Relaxed structures from a DFT study of interstitial Si in Ge (Fd-3m)

They can include metastable forms and reference structures, such as a clean host or a free molecule. Learned potentials proposed many of the starting structures, and made any amorphous part.

A periodic cell (Ge54Si, charge +2), relaxed in r2SCAN:
55
Lattice="8.5147 -8.5147 0 8.5147 0 8.5147 0 -8.5147 8.5147" pbc="T T T"
Ge 2.077 -0.761 2.034
Ge 7.797 -6.396 2.13
Ge 4.959 -3.553 2.131
Ge 9.226 -10.643 3.565
Ge 6.385 -7.806 3.553
Ge 3.55 -4.968 3.553
Ge 4.969 -6.385 4.95
Ge 7.801 -9.224 4.95
Ge 10.582 -6.386 4.965
Ge 2.132 -3.552 4.95
Ge 7.786 -3.563 4.966
Ge 4.965 -0.764 4.966
Ge 9.24 -13.462 6.411
Ge 12.041 -10.659 6.413
Ge 6.407 -10.631 6.413
Ge 3.562 -7.793 6.382
Ge 9.21 -7.83 6.414
Ge 6.376 -4.978 6.385
Ge 7.812 -12.058 7.81
Ge 4.969 -9.208 7.789
Ge 10.634 -9.236 7.813
Ge 2.147 -6.386 7.79
Ge 7.79 -6.387 7.793
Ge 4.967 -3.565 7.792
Ge 7.882 -0.781 7.849
Ge 13.481 -6.387 7.869
Ge 10.568 -3.464 7.853
Ge 9.225 -16.284 9.211
Ge 6.408 -13.459 9.25
Ge 12.043 -13.462 9.23
Ge 3.585 -10.641 9.213
Ge 9.223 -10.646 9.237
Ge 14.867 -10.64 9.211
Ge 6.408 -7.828 9.231
Ge 12.039 -7.828 9.248
Ge 9.226 -4.999 9.213
Ge 10.634 -12.058 10.646
Ge 7.813 -9.235 10.647
Ge 13.489 -9.22 10.645
Ge 4.965 -6.391 10.601
Ge 10.648 -6.377 10.645
Ge 7.851 -3.497 10.558
Ge 11.988 -16.393 12.009
Ge 9.2 -13.464 12.05
Ge 14.977 -13.414 12.009
Ge 12.047 -10.628 12.049
Ge 9.246 -7.825 12.05
Ge 6.401 -10.662 12.052
Si 13.467 -14.898 13.504
Ge 13.48 -12.012 13.481
Ge 10.665 -9.209 13.478
Ge 7.863 -6.393 13.48
Ge 9.226 -10.64 14.858
Ge 14.956 -16.373 14.962
Ge 12.002 -13.425 14.969

A periodic cell (Ge54Si), relaxed in r2SCAN:
55
Lattice="8.5147 -8.5147 0 8.5147 0 8.5147 0 -8.5147 8.5147" pbc="T T T"
Ge 4.993 -3.58 2.149
Ge 7.828 -6.388 2.229
Ge 2.166 -0.729 2.248
Ge 9.206 -10.637 3.59
Ge 6.39 -7.822 3.591
Ge 3.552 -4.965 3.578
Ge 4.948 -0.714 4.946
Ge 7.792 -9.236 5.01
Ge 4.97 -6.39 4.975
Ge 10.653 -6.371 5.021
Ge 7.803 -3.554 4.965
Ge 2.121 -3.542 4.964
Ge 9.19 -13.435 6.375
Ge 6.382 -10.645 6.448
Ge 12.051 -10.635 6.398
Ge 3.586 -7.827 6.4
Ge 9.221 -7.806 6.419
Ge 6.392 -4.972 6.405
Ge 7.683 -0.766 7.728
Ge 7.783 -12.07 7.847
Ge 10.64 -9.227 7.828
Ge 7.804 -6.384 7.829
Ge 13.484 -6.375 7.843
Ge 2.201 -6.263 7.759
Ge 4.968 -3.539 7.795
Ge 4.966 -9.247 7.859
Ge 10.662 -3.536 7.856
Ge 1.644 -8.728 8.446
Si 8.354 -15.438 8.491
Ge 6.401 -13.508 9.3
Ge 12.079 -13.451 9.295
Ge 3.582 -10.677 9.336
Ge 9.217 -10.644 9.252
Ge 14.887 -10.645 9.285
Ge 6.388 -7.805 9.257
Ge 12.059 -7.804 9.254
Ge 9.228 -4.967 9.254
Ge 10.638 -12.046 10.682
Ge 7.8 -9.23 10.666
Ge 13.471 -9.219 10.679
Ge 4.973 -6.384 10.674
Ge 10.647 -6.382 10.668
Ge 7.81 -3.548 10.669
Ge 12.06 -16.287 12.113
Ge 9.248 -13.478 12.117
Ge 14.896 -13.47 12.094
Ge 6.379 -10.654 12.082
Ge 12.065 -10.644 12.105
Ge 9.222 -7.807 12.074
Ge 13.48 -12.062 13.526
Ge 10.635 -9.222 13.493
Ge 7.8 -6.393 13.48
Ge 14.83 -16.3 14.872
Ge 9.23 -10.684 14.905
Ge 12.064 -13.474 14.967

A periodic cell (Ge54Si, charge -2), relaxed in r2SCAN:
55
Lattice="8.5147 -8.5147 0 8.5147 0 8.5147 0 -8.5147 8.5147" pbc="T T T"
Ge 7.67 -6.258 1.941
Ge 4.834 -3.484 2.044
Si 9.77 -7.881 2.836
Ge 2.939 -1.417 2.789
Ge 6.324 -7.709 3.413
Ge 9.269 -10.83 3.519
Ge 3.496 -4.979 3.512
Ge 8.166 -8.896 4.499
Ge 7.773 -3.568 4.828
Ge 4.904 -6.388 4.897
Ge 4.885 -0.706 4.928
Ge 2.043 -3.728 5.027
Ge 10.699 -6.17 5.103
Ge 6.62 -10.389 6.144
Ge 11.99 -10.695 6.344
Ge 3.509 -7.804 6.344
Ge 6.357 -4.967 6.306
Ge 9.268 -7.739 6.378
Ge 9.156 -13.584 6.458
Ge 5.008 -9.231 7.646
Ge 7.75 -11.999 7.679
Ge 4.927 -3.574 7.738
Ge 7.767 -0.754 7.739
Ge 10.606 -9.247 7.775
Ge 2.083 -6.459 7.823
Ge 7.754 -6.396 7.751
Ge 13.487 -6.366 7.781
Ge 10.593 -3.501 7.763
Ge 6.29 -13.328 9.147
Ge 3.504 -10.547 9.063
Ge 9.09 -16.327 9.178
Ge 12.03 -13.495 9.181
Ge 9.181 -10.672 9.194
Ge 14.854 -10.67 9.178
Ge 6.335 -7.821 9.182
Ge 12.03 -7.802 9.167
Ge 9.19 -4.982 9.156
Ge 10.614 -12.087 10.607
Ge 7.743 -9.256 10.602
Ge 13.445 -9.225 10.579
Ge 4.959 -6.362 10.591
Ge 10.596 -6.401 10.593
Ge 7.777 -3.571 10.569
Ge 9.214 -13.588 11.977
Ge 6.29 -10.655 12.033
Ge 12.043 -10.656 12.028
Ge 9.168 -7.824 12.02
Ge 12.054 -16.089 12.149
Ge 14.884 -13.475 12.064
Ge 10.605 -9.236 13.432
Ge 13.562 -11.951 13.475
Ge 7.753 -6.428 13.471
Ge 9.151 -10.681 14.815
Ge 14.844 -16.378 14.895
Ge 12.152 -13.321 14.972

A periodic cell (Ge54Si, charge -1, atomic moments summing to 0.5 μB), relaxed in r2SCAN:
55
Lattice="8.5147 -8.5147 0 8.5147 0 8.5147 0 -8.5147 8.5147" pbc="T T T"
Ge 4.994 -3.565 2.128
Ge 7.843 -6.413 2.235
Ge 2.141 -0.714 2.264
Ge 9.206 -10.642 3.6
Ge 6.401 -7.827 3.596
Ge 3.565 -4.954 3.563
Ge 7.812 -3.565 4.95
Ge 4.96 -0.707 4.949
Ge 7.79 -9.244 5.027
Ge 4.977 -6.394 4.951
Ge 10.665 -6.366 5.035
Ge 2.126 -3.541 4.952
Ge 9.225 -13.439 6.371
Ge 12.059 -10.639 6.389
Ge 3.571 -7.784 6.384
Ge 9.225 -7.805 6.426
Ge 6.388 -4.973 6.389
Ge 6.374 -10.647 6.455
Ge 7.789 -12.081 7.837
Ge 4.94 -9.233 7.84
Ge 10.649 -9.232 7.829
Ge 7.799 -6.379 7.828
Ge 13.503 -6.374 7.839
Ge 2.138 -6.321 7.793
Ge 4.965 -3.549 7.797
Ge 10.654 -3.515 7.846
Ge 7.733 -0.73 7.775
Si 8.279 -15.399 8.524
Ge 1.648 -8.746 8.5
Ge 9.217 -10.652 9.249
Ge 6.377 -7.809 9.248
Ge 12.072 -7.802 9.25
Ge 9.232 -4.959 9.249
Ge 6.416 -13.513 9.303
Ge 12.057 -13.474 9.27
Ge 3.564 -10.653 9.331
Ge 14.894 -10.641 9.267
Ge 10.642 -12.058 10.675
Ge 7.799 -9.229 10.661
Ge 13.48 -9.225 10.676
Ge 4.962 -6.386 10.667
Ge 10.651 -6.381 10.664
Ge 7.808 -3.543 10.665
Ge 12.062 -16.293 12.123
Ge 9.25 -13.492 12.117
Ge 14.898 -13.475 12.089
Ge 6.377 -10.658 12.08
Ge 12.062 -10.643 12.103
Ge 9.225 -7.807 12.073
Ge 13.481 -12.063 13.521
Ge 10.638 -9.224 13.497
Ge 7.806 -6.386 13.484
Ge 14.859 -16.318 14.884
Ge 9.2 -10.678 14.897
Ge 12.067 -13.467 14.978

A periodic cell (Ge54Si, charge +1, atomic moments summing to 0.5 μB), relaxed in r2SCAN:
55
Lattice="8.5147 -8.5147 0 8.5147 0 8.5147 0 -8.5147 8.5147" pbc="T T T"
Ge 7.797 -6.391 2.114
Ge 4.963 -3.556 2.113
Ge 2.096 -0.744 2.068
Ge 9.219 -10.648 3.549
Ge 6.385 -7.801 3.543
Ge 3.552 -4.968 3.543
Ge 7.805 -9.223 4.947
Ge 2.131 -3.549 4.946
Ge 4.969 -6.384 4.955
Ge 10.566 -6.389 4.95
Ge 7.792 -3.562 4.958
Ge 4.967 -0.788 4.95
Ge 9.25 -13.463 6.41
Ge 12.044 -10.668 6.409
Ge 6.404 -10.617 6.41
Ge 3.559 -7.794 6.392
Ge 9.202 -7.824 6.411
Ge 6.381 -4.972 6.392
Ge 7.814 -12.053 7.801
Ge 4.974 -9.208 7.803
Ge 10.633 -9.237 7.803
Ge 2.144 -6.38 7.804
Ge 7.796 -6.386 7.806
Ge 13.482 -6.386 7.828
Ge 4.967 -3.558 7.804
Ge 10.577 -3.475 7.842
Ge 7.875 -0.778 7.841
Ge 9.229 -16.301 9.217
Ge 6.399 -13.469 9.228
Ge 12.049 -13.467 9.237
Ge 3.568 -10.638 9.217
Ge 9.224 -10.646 9.234
Ge 14.888 -10.648 9.226
Ge 6.403 -7.822 9.239
Ge 12.05 -7.816 9.222
Ge 9.217 -4.976 9.226
Ge 10.637 -12.053 10.649
Ge 13.489 -9.211 10.624
Ge 4.965 -6.391 10.609
Ge 10.654 -6.376 10.623
Ge 7.805 -3.543 10.617
Ge 7.818 -9.233 10.65
Ge 12.01 -16.374 12.048
Ge 9.188 -13.464 12.048
Ge 6.405 -10.682 12.048
Ge 12.046 -10.601 12.048
Ge 9.266 -7.821 12.048
Ge 14.923 -13.46 12.083
Ge 13.477 -11.976 13.47
Ge 10.663 -9.204 13.473
Ge 7.891 -6.389 13.469
Si 13.453 -14.927 13.561
Ge 14.971 -16.385 14.928
Ge 11.997 -13.411 14.929
Ge 9.229 -10.639 14.864

A periodic cell (Ge54Si, charge +1, atomic moments summing to 0.5 μB), relaxed in r2SCAN:
55
Lattice="8.5147 -8.5147 0 8.5147 0 8.5147 0 -8.5147 8.5147" pbc="T T T"
Ge 7.797 -6.404 2.14
Ge 4.956 -3.572 2.125
Ge 2.111 -0.731 2.123
Ge 9.228 -10.65 3.583
Ge 6.385 -7.815 3.576
Ge 3.551 -4.972 3.582
Ge 5.011 -0.67 4.918
Ge 7.805 -9.23 4.983
Ge 4.97 -6.394 4.984
Ge 10.609 -6.382 4.993
Ge 7.817 -3.59 4.993
Ge 2.163 -3.524 4.983
Ge 6.389 -10.646 6.405
Ge 12.118 -10.602 6.383
Ge 3.554 -7.811 6.406
Ge 9.219 -7.823 6.418
Ge 6.38 -4.981 6.418
Ge 9.292 -13.421 6.475
Ge 7.785 -12.07 7.827
Ge 4.952 -9.25 7.808
Ge 10.678 -9.219 7.799
Ge 2.128 -6.416 7.827
Ge 7.826 -6.375 7.812
Ge 13.472 -6.377 7.821
Ge 10.646 -3.555 7.814
Ge 4.983 -3.526 7.8
Ge 7.821 -0.731 7.82
Ge 9.214 -16.332 9.246
Ge 6.384 -13.499 9.249
Ge 11.988 -13.394 9.175
Ge 3.541 -10.66 9.245
Ge 9.317 -10.723 9.175
Ge 14.902 -10.645 9.249
Ge 6.394 -7.805 9.198
Ge 12.072 -7.812 9.248
Ge 9.236 -4.963 9.242
Ge 7.884 -9.323 10.601
Ge 10.661 -6.373 10.639
Ge 4.87 -6.317 10.598
Ge 7.826 -3.539 10.64
Ge 10.637 -12.074 10.69
Ge 13.486 -9.229 10.658
Si 6.533 -7.658 11.869
Ge 11.994 -16.31 12.072
Ge 9.207 -13.507 12.086
Ge 14.908 -13.43 12.089
Ge 6.406 -10.715 12.073
Ge 12.073 -10.642 12.088
Ge 9.287 -7.804 12.091
Ge 13.458 -12.048 13.513
Ge 10.667 -9.258 13.513
Ge 7.882 -6.32 13.563
Ge 12.05 -13.491 14.919
Ge 9.226 -10.666 14.919
Ge 14.92 -16.31 14.963

A periodic cell (Ge54Si, charge +1, atomic moments summing to 0.5 μB), relaxed in r2SCAN:
55
Lattice="8.5147 -8.5147 0 8.5147 0 8.5147 0 -8.5147 8.5147" pbc="T T T"
Ge 7.786 -6.384 2.113
Ge 4.952 -3.546 2.111
Ge 2.118 -0.701 2.117
Ge 9.221 -10.63 3.552
Ge 6.39 -7.793 3.57
Ge 3.547 -4.945 3.569
Ge 7.803 -9.22 4.963
Ge 4.964 -6.374 4.962
Ge 10.632 -6.386 4.951
Ge 7.784 -3.555 4.965
Ge 2.118 -3.533 4.961
Ge 4.952 -0.706 4.952
Ge 9.228 -13.476 6.38
Ge 12.066 -10.652 6.38
Ge 6.372 -10.625 6.379
Ge 3.553 -7.779 6.402
Ge 9.205 -7.788 6.379
Ge 6.376 -4.964 6.395
Ge 7.703 -12.148 7.735
Ge 4.951 -9.223 7.803
Ge 10.609 -9.245 7.75
Ge 2.113 -6.384 7.804
Ge 7.801 -6.369 7.8
Ge 4.97 -3.54 7.8
Ge 10.635 -3.539 7.798
Ge 7.792 -0.698 7.801
Ge 13.379 -6.467 7.861
Ge 9.132 -10.725 9.114
Ge 9.211 -16.314 9.226
Ge 6.322 -13.527 9.229
Ge 12.075 -13.492 9.209
Ge 3.534 -10.638 9.226
Ge 14.913 -10.648 9.225
Ge 6.36 -7.775 9.207
Ge 9.2 -4.93 9.223
Ge 11.96 -7.89 9.323
Ge 10.615 -12.107 10.636
Ge 7.742 -9.238 10.633
Ge 4.946 -6.39 10.631
Ge 7.804 -3.529 10.644
Ge 13.523 -9.244 10.665
Ge 10.606 -6.319 10.661
Si 10.37 -9.459 10.97
Ge 14.885 -13.473 12.042
Ge 12.05 -16.318 12.062
Ge 9.192 -13.49 12.079
Ge 6.364 -10.66 12.08
Ge 12.162 -10.722 12.137
Ge 9.121 -7.674 12.137
Ge 10.612 -9.236 13.545
Ge 13.53 -12.168 13.566
Ge 7.676 -6.307 13.57
Ge 14.835 -16.335 14.944
Ge 12.027 -13.527 14.945
Ge 9.181 -10.664 14.923

A periodic cell (Ge54Si, charge -1, atomic moments summing to 0.5 μB), relaxed in r2SCAN:
55
Lattice="8.5147 -8.5147 0 8.5147 0 8.5147 0 -8.5147 8.5147" pbc="T T T"
Ge 7.761 -6.319 1.996
Ge 4.92 -3.507 2.016
Ge 2.977 -1.566 2.814
Si 9.627 -8.242 2.867
Ge 6.36 -7.733 3.455
Ge 3.526 -4.928 3.492
Ge 9.157 -10.74 3.551
Ge 7.842 -9.118 4.832
Ge 4.929 -6.352 4.877
Ge 10.627 -6.286 4.949
Ge 7.76 -3.517 4.869
Ge 2.081 -3.626 4.99
Ge 4.969 -0.669 4.96
Ge 6.437 -10.556 6.301
Ge 12.028 -10.636 6.34
Ge 3.537 -7.774 6.315
Ge 6.357 -4.944 6.315
Ge 9.198 -13.522 6.414
Ge 9.226 -7.756 6.356
Ge 7.776 -12.034 7.735
Ge 4.965 -9.195 7.697
Ge 7.772 -6.362 7.745
Ge 4.937 -3.536 7.743
Ge 10.598 -3.522 7.714
Ge 7.795 -0.715 7.742
Ge 10.624 -9.202 7.759
Ge 2.117 -6.415 7.779
Ge 13.473 -6.348 7.756
Ge 3.518 -10.61 9.052
Ge 9.176 -16.32 9.157
Ge 12.035 -13.463 9.176
Ge 6.345 -13.418 9.172
Ge 9.198 -10.624 9.172
Ge 14.869 -10.629 9.167
Ge 6.354 -7.79 9.167
Ge 12.044 -7.773 9.167
Ge 9.204 -4.95 9.159
Ge 10.62 -12.038 10.591
Ge 7.771 -9.209 10.587
Ge 13.463 -9.193 10.578
Ge 4.938 -6.367 10.577
Ge 10.623 -6.36 10.587
Ge 7.767 -3.549 10.557
Ge 9.178 -13.463 11.993
Ge 14.876 -13.47 12.048
Ge 6.325 -10.617 12.004
Ge 12.053 -10.62 12.012
Ge 9.194 -7.782 12.008
Ge 12.06 -16.218 12.087
Ge 13.484 -12.009 13.448
Ge 10.621 -9.201 13.416
Ge 7.784 -6.384 13.455
Ge 9.18 -10.636 14.812
Ge 14.893 -16.313 14.903
Ge 12.058 -13.426 14.883

A periodic cell (Ge128Si, charge -1, atomic moments summing to 0.4 μB), relaxed in r2SCAN:
129
Lattice="11.353 -11.353 0 11.353 0 11.353 0 -11.353 11.353" pbc="T T T"
Ge 7.78 -6.356 2.129
Ge 5.029 -3.607 2.145
Ge 10.632 -9.208 2.235
Ge 2.187 -0.766 2.268
Ge 12.056 -13.501 3.6
Ge 9.22 -10.658 3.591
Ge 6.391 -7.8 3.556
Ge 3.56 -4.974 3.562
Ge 10.638 -12.075 5
Ge 7.812 -9.222 4.973
Ge 13.496 -9.216 5.003
Ge 4.969 -6.395 4.974
Ge 10.641 -6.392 4.973
Ge 2.137 -3.554 4.978
Ge 7.814 -3.551 4.976
Ge 4.973 -0.717 4.977
Ge 12.068 -16.309 6.377
Ge 9.221 -13.488 6.412
Ge 14.906 -13.487 6.403
Ge 6.402 -10.64 6.374
Ge 12.065 -10.645 6.405
Ge 3.556 -7.805 6.386
Ge 9.225 -7.806 6.404
Ge 6.389 -4.972 6.395
Ge 10.647 -14.909 7.81
Ge 7.801 -12.06 7.81
Ge 13.484 -12.065 7.817
Ge 4.985 -9.233 7.771
Ge 10.645 -9.226 7.819
Ge 16.329 -9.227 7.81
Ge 2.127 -6.368 7.765
Ge 7.806 -6.385 7.821
Ge 13.482 -6.38 7.81
Ge 4.974 -3.553 7.818
Ge 10.654 -3.571 7.766
Ge 7.79 -0.707 7.763
Ge 12.057 -19.116 9.187
Ge 9.227 -16.321 9.239
Ge 14.89 -16.326 9.221
Ge 6.382 -13.476 9.239
Ge 12.064 -13.488 9.237
Ge 17.747 -13.47 9.22
Ge 3.571 -10.631 9.206
Ge 9.221 -10.646 9.239
Ge 14.907 -10.645 9.236
Ge 6.381 -7.819 9.221
Ge 12.066 -7.802 9.238
Ge 9.238 -4.962 9.221
Ge 7.804 -14.899 10.638
Ge 2.141 -9.157 10.611
Ge 4.952 -6.403 10.633
Ge 16.32 -6.386 10.637
Ge 7.819 -3.535 10.633
Ge 10.574 -0.732 10.602
Ge 10.626 -17.75 10.656
Ge 13.482 -14.91 10.652
Ge 4.949 -12.081 10.661
Ge 10.644 -12.066 10.652
Ge 16.33 -12.062 10.65
Ge 7.798 -9.226 10.652
Ge 13.486 -9.224 10.652
Ge 19.173 -9.208 10.657
Ge 10.646 -6.38 10.65
Ge 13.502 -3.53 10.662
Si 11.134 -21.084 11.382
Ge 1.643 -11.576 11.364
Ge 17.739 -16.323 12.048
Ge 14.893 -19.158 12.105
Ge 9.211 -19.144 12.123
Ge 6.397 -16.331 12.066
Ge 12.051 -16.327 12.067
Ge 3.605 -13.539 12.149
Ge 9.221 -13.487 12.072
Ge 14.905 -13.485 12.068
Ge 20.578 -13.478 12.103
Ge 6.381 -10.658 12.066
Ge 12.064 -10.645 12.073
Ge 17.747 -10.633 12.066
Ge 9.223 -7.803 12.069
Ge 14.907 -7.802 12.072
Ge 12.077 -4.963 12.066
Ge 13.471 -17.734 13.498
Ge 10.643 -14.906 13.488
Ge 16.326 -14.907 13.479
Ge 7.804 -12.065 13.488
Ge 13.486 -12.066 13.486
Ge 19.156 -12.052 13.495
Ge 4.966 -9.24 13.492
Ge 10.643 -9.223 13.486
Ge 16.326 -9.224 13.487
Ge 7.801 -6.382 13.48
Ge 13.486 -6.384 13.488
Ge 10.66 -3.548 13.491
Ge 12.078 -19.151 14.947
Ge 17.733 -19.158 14.902
Ge 9.218 -16.323 14.91
Ge 14.902 -16.32 14.907
Ge 20.578 -16.314 14.902
Ge 6.396 -13.494 14.915
Ge 12.064 -13.487 14.909
Ge 17.741 -13.483 14.905
Ge 9.221 -10.644 14.91
Ge 14.907 -10.644 14.908
Ge 12.063 -7.802 14.909
Ge 14.919 -21.988 14.956
Ge 16.32 -17.739 16.325
Ge 13.488 -14.904 16.324
Ge 19.161 -14.898 16.325
Ge 10.643 -12.067 16.319
Ge 16.324 -12.068 16.323
Ge 7.798 -9.22 16.319
Ge 13.486 -9.223 16.319
Ge 10.64 -6.379 16.319
Ge 17.728 -22.003 17.73
Ge 20.574 -19.156 17.739
Ge 12.059 -16.338 17.726
Ge 17.74 -16.319 17.746
Ge 9.223 -13.492 17.738
Ge 14.899 -13.48 17.749
Ge 12.064 -10.646 17.731
Ge 14.91 -19.153 17.766
Ge 10.643 -9.222 19.14
Ge 19.157 -17.738 19.165
Ge 16.321 -14.901 19.165
Ge 13.48 -12.063 19.154
Ge 20.538 -21.989 20.539
Ge 17.742 -19.163 20.592
Ge 14.895 -16.316 20.593
Ge 12.048 -13.513 20.556

A periodic cell (Ge128Si, charge +1, atomic moments summing to 0.5 μB), relaxed in r2SCAN:
129
Lattice="11.353 -11.353 0 11.353 0 11.353 0 -11.353 11.353" pbc="T T T"
Ge 10.636 -9.231 2.132
Ge 7.8 -6.395 2.132
Ge 4.958 -3.555 2.129
Ge 2.118 -0.714 2.132
Ge 12.055 -13.486 3.559
Ge 9.217 -10.649 3.556
Ge 6.38 -7.811 3.558
Ge 3.543 -4.97 3.557
Ge 10.635 -12.07 4.967
Ge 7.797 -9.231 4.966
Ge 13.48 -9.226 4.966
Ge 4.961 -6.391 4.968
Ge 10.64 -6.386 4.966
Ge 2.122 -3.552 4.969
Ge 7.798 -3.555 4.968
Ge 4.959 -0.714 4.968
Ge 12.063 -16.325 6.394
Ge 9.225 -13.509 6.376
Ge 14.897 -13.489 6.388
Ge 12.07 -10.662 6.374
Ge 6.357 -10.64 6.377
Ge 3.541 -7.803 6.394
Ge 9.205 -7.796 6.374
Ge 6.376 -4.97 6.389
Ge 7.709 -12.158 7.733
Ge 10.639 -14.916 7.807
Ge 13.49 -12.064 7.801
Ge 4.951 -9.227 7.808
Ge 10.624 -9.241 7.755
Ge 16.319 -9.225 7.799
Ge 2.119 -6.393 7.814
Ge 7.802 -6.376 7.801
Ge 13.435 -6.428 7.836
Ge 4.96 -3.553 7.805
Ge 10.639 -3.545 7.798
Ge 7.796 -0.718 7.811
Ge 9.146 -10.723 9.111
Ge 12.052 -19.167 9.234
Ge 9.219 -16.328 9.23
Ge 14.893 -16.323 9.226
Ge 6.347 -13.519 9.249
Ge 12.087 -13.509 9.209
Ge 17.728 -13.492 9.232
Ge 14.929 -10.664 9.218
Ge 3.538 -10.648 9.23
Ge 6.357 -7.777 9.211
Ge 9.201 -4.935 9.217
Ge 11.998 -7.867 9.297
Ge 10.636 -17.745 10.647
Ge 7.797 -14.916 10.645
Ge 13.479 -14.918 10.646
Ge 4.949 -12.07 10.645
Ge 10.626 -12.131 10.647
Ge 2.121 -9.231 10.647
Ge 7.733 -9.242 10.647
Ge 19.152 -9.231 10.646
Ge 4.945 -6.385 10.645
Ge 16.318 -6.384 10.638
Ge 13.482 -3.547 10.638
Ge 10.636 -0.714 10.646
Ge 16.325 -12.073 10.652
Ge 13.547 -9.243 10.657
Ge 10.622 -6.316 10.657
Ge 7.794 -3.541 10.652
Si 10.365 -9.49 10.982
Ge 12.053 -22.002 12.069
Ge 9.218 -19.166 12.069
Ge 14.889 -19.162 12.069
Ge 6.379 -16.329 12.074
Ge 12.057 -16.329 12.069
Ge 17.706 -16.305 12.065
Ge 3.537 -13.488 12.074
Ge 9.199 -13.506 12.094
Ge 14.914 -13.512 12.065
Ge 20.569 -13.482 12.072
Ge 6.358 -10.668 12.094
Ge 12.197 -10.733 12.134
Ge 17.737 -10.65 12.072
Ge 14.922 -7.797 12.084
Ge 9.132 -7.664 12.136
Ge 12.069 -4.943 12.085
Ge 13.471 -17.747 13.486
Ge 10.64 -14.918 13.487
Ge 16.305 -14.914 13.501
Ge 7.785 -12.081 13.495
Ge 19.151 -12.068 13.489
Ge 4.947 -9.226 13.488
Ge 16.324 -9.232 13.49
Ge 13.484 -6.381 13.479
Ge 10.635 -3.542 13.49
Ge 13.561 -12.17 13.582
Ge 10.618 -9.25 13.553
Ge 7.693 -6.303 13.585
Ge 14.89 -22.005 14.909
Ge 12.053 -19.166 14.908
Ge 17.695 -19.18 14.943
Ge 9.215 -16.328 14.908
Ge 14.884 -16.335 14.917
Ge 20.58 -16.306 14.929
Ge 6.37 -13.497 14.915
Ge 12.039 -13.522 14.943
Ge 17.731 -13.489 14.908
Ge 9.186 -10.679 14.936
Ge 14.912 -10.639 14.928
Ge 12.076 -7.788 14.921
Ge 16.289 -17.749 16.348
Ge 13.47 -14.929 16.348
Ge 19.139 -14.911 16.328
Ge 10.637 -12.072 16.337
Ge 16.309 -12.08 16.328
Ge 7.794 -9.228 16.338
Ge 13.476 -9.23 16.333
Ge 10.635 -6.39 16.334
Ge 17.73 -22.008 17.748
Ge 9.211 -13.489 17.747
Ge 12.056 -10.648 17.75
Ge 14.874 -19.166 17.764
Ge 20.57 -19.163 17.751
Ge 12.052 -16.343 17.764
Ge 17.725 -16.332 17.753
Ge 14.887 -13.493 17.753
Ge 19.15 -17.746 19.164
Ge 16.291 -14.928 19.167
Ge 13.473 -12.069 19.163
Ge 10.635 -9.232 19.163
Ge 20.568 -22.004 20.585
Ge 17.732 -19.167 20.585
Ge 14.872 -16.346 20.583
Ge 12.052 -13.486 20.584
